Relaxed structures: Sc2PCl2I

In a sheet of Sc2PCl2I, one I atom in 4 was replaced by Se or Br. All runs used one cell of 24 atoms, in which the atoms and the in-plane lattice relaxed.

Se substituting for I in a sheet of Sc2PCl2I, 1 in 4, relaxed in PBEsol (VASP):
24
Lattice="0 -7.251 0 7.0944 3.6255 0 0 0 20.7604" pbc="T T F"
Cl 2.777 -5.438 5.877
Cl 2.778 -1.813 5.868
Cl 5.987 -1.813 5.943
Cl 5.991 1.813 5.957
Sc 4.372 -3.624 6.548
Sc 4.372 -0.001 6.548
I 0.888 -3.644 8.58
I 0.888 0.018 8.58
P 4.439 -3.577 8.999
P 4.439 -0.048 8.999
Sc 2.751 -1.813 9.866
Sc 2.905 -5.438 9.987
Sc 6.193 -3.677 10.959
Sc 6.193 0.051 10.959
P 0.877 -5.438 11.73
P 0.911 -1.813 11.742
Se 4.528 1.813 12.023
I 4.379 -1.813 12.283
Sc 0.915 -5.438 14.186
Sc 0.848 -1.813 14.203
Cl 2.486 -3.609 14.815
Cl 6.365 -3.607 14.83
Cl 2.486 -0.016 14.815
Cl 6.365 -0.018 14.83

Br substituting for I in a sheet of Sc2PCl2I, 1 in 4, relaxed in PBEsol (VASP):
24
Lattice="0 -7.3703 0 7.1571 3.6851 0 0 0 20.7604" pbc="T T F"
Cl 2.851 -5.528 6.032
Cl 6.036 -1.843 6.031
Cl 6.044 1.843 6.044
Cl 2.844 -1.843 6.053
Sc 4.45 -3.686 6.659
Sc 4.45 0.001 6.659
I 0.887 -3.699 8.57
I 0.887 0.014 8.57
P 4.467 -3.676 9.101
P 4.467 -0.009 9.101
Sc 2.797 -1.843 9.816
Sc 2.855 -5.528 9.879
Sc 6.348 -3.703 10.986
Sc 6.348 0.017 10.986
P 0.863 -5.528 11.667
P 0.868 -1.843 11.664
Br 4.521 1.843 12.072
I 4.418 -1.843 12.26
Sc 0.849 -5.528 14.099
Sc 0.902 -1.843 14.101
Cl 2.46 -3.713 14.728
Cl 6.407 -3.717 14.66
Cl 2.46 0.028 14.728
Cl 6.407 0.032 14.66
